Relaxed structures: Ag11CuSn4

Biaxial strain was applied to Ag11CuSn4 in the (001) plane. Positive strain is tensile. Indices refer to the conventional cell of the ordered crystal (Amm2). The atoms and the rest of the lattice relaxed, so that the only stress is the imposed one.

Ag11CuSn4 (Amm2), +0.8% biaxial strain in the (001) plane, relaxed in PBE (VASP):
{"group": "Amm2", "cell": {"a": 4.838, "b": 12.13, "c": 10.436}, "sites": [["Ag", "2a", 0, 0, 0.5884], ["Ag", "4d", 0, 0.1219, 0.3271], ["Ag", "4d", 0, 0.1236, 0.8342], ["Ag", "4e", 0.5, 0.1212, 0.1669], ["Ag", "4e", 0.5, 0.1267, 0.6695], ["Ag", "4e", 0.5, 0.2483, 0.4112], ["Cu", "2a", 0, 0, 0.0853], ["Sn", "2b", 0.5, 0, 0.4201], ["Sn", "2b", 0.5, 0, 0.9224], ["Sn", "4d", 0, 0.2454, 0.0831]]}

Ag11CuSn4 (Amm2), +1.6% biaxial strain in the (001) plane, relaxed in PBE (VASP):
{"group": "Amm2", "cell": {"a": 4.876, "b": 12.227, "c": 10.326}, "sites": [["Ag", "2a", 0, 0, 0.5883], ["Ag", "4d", 0, 0.1215, 0.3274], ["Ag", "4d", 0, 0.1235, 0.8352], ["Ag", "4e", 0.5, 0.1212, 0.1663], ["Ag", "4e", 0.5, 0.1266, 0.6691], ["Ag", "4e", 0.5, 0.2482, 0.4116], ["Cu", "2a", 0, 0, 0.0847], ["Sn", "2b", 0.5, 0, 0.4189], ["Sn", "2b", 0.5, 0, 0.9207], ["Sn", "4d", 0, 0.246, 0.0843]]}

Ag11CuSn4 (Amm2), +2.4% biaxial strain in the (001) plane, relaxed in PBE (VASP):
{"group": "Amm2", "cell": {"a": 4.914, "b": 12.323, "c": 10.235}, "sites": [["Ag", "2a", 0, 0, 0.5885], ["Ag", "4d", 0, 0.1212, 0.3274], ["Ag", "4d", 0, 0.1235, 0.836], ["Ag", "4e", 0.5, 0.1213, 0.1658], ["Ag", "4e", 0.5, 0.1264, 0.6688], ["Ag", "4e", 0.5, 0.2481, 0.4116], ["Cu", "2a", 0, 0, 0.0843], ["Sn", "2b", 0.5, 0, 0.4181], ["Sn", "2b", 0.5, 0, 0.9198], ["Sn", "4d", 0, 0.2466, 0.0849]]}

Ag11CuSn4 (Amm2), +2.4% biaxial strain in the (001) plane, other dimensions held, relaxed in PBE (VASP):
{"group": "Amm2", "cell": {"a": 4.914, "b": 12.323, "c": 10.555}, "sites": [["Ag", "2a", 0, 0, 0.5892], ["Ag", "4d", 0, 0.1215, 0.3265], ["Ag", "4d", 0, 0.1236, 0.8341], ["Ag", "4e", 0.5, 0.1209, 0.1673], ["Ag", "4e", 0.5, 0.1269, 0.6696], ["Ag", "4e", 0.5, 0.2482, 0.4107], ["Cu", "2a", 0, 0, 0.0857], ["Sn", "2b", 0.5, 0, 0.4206], ["Sn", "2b", 0.5, 0, 0.9226], ["Sn", "4d", 0, 0.2451, 0.0829]]}
